Crystal record: Cd2WMoO8 (P2)

The starting structure is that of FeWO4 (P2/c), with half of the W replaced by Mo and Fe replaced by Cd in one ordered arrangement.

Method
PBEsol: plane-wave DFT (Quantum ESPRESSO), gave the structure
HSE06: hybrid DFT (VASP), at the PBEsol geometry
MACE-MPA-0: machine-learned potential, relaxed for itself

Computing times, on virtual CPUs of a shared server
Method | k-points | One run
PBEsol (Quantum ESPRESSO) | 5×4×5 | 2.1 min on 6 CPUs
TASK (GPAW) | 5×4×5 | not given
HSE06 (VASP) | 3×3×3 | not given
MACE-MPA-0 | n/a | under 1 s on 1 CPU
One run is the wall time to compute the 12-atom cell from scratch, at fixed geometry with those k-points, plus any analysis of its bands, orbitals and charges, which differs between methods.

The HSE06 k-mesh misses a band edge, which was reached by a step of 0.26 eV along the PBEsol bands. Spin-orbit coupling is left out of the properties listed below, though the crystal holds W.

Structure
The crystal is monoclinic (P2). Its primitive cell in POSCAR format:
Cd2WMoO8
1.0
-0.0944 0 -5.0245
0 5.8839 0
5.0432 0 0
O Mo Cd W
8 1 2 1
Direct
0.7427 0.3689 0.6339
0.2573 0.3689 0.3661
0.2567 0.6275 0.8632
0.7433 0.6275 0.1368
0.7033 0.905 0.6993
0.2967 0.905 0.3007
0.7007 0.0952 0.199
0.2993 0.0952 0.801
0.5 0.1808 0.5
0 0.3074 0
0 0.6962 0.5
0.5 0.8222 0

Stability
At 0 K, local-orbital PBE in the program CP2K finds no imaginary vibration at the zone centre.

Properties
Property | Method and value
Band gap (eV) | PBEsol gives 2.49, HSE06 gives 3.90
Formation energy (eV/atom) | PBEsol gives −1.841
Volume per atom (Å³) | PBEsol gives 12.42, MACE-MPA-0 gives 13.27
Bulk modulus (GPa) | MACE-MPA-0 gives 108

In PBEsol the gap is indirect; the valence edge is mainly O p; the conduction edge is mainly Mo d and W d.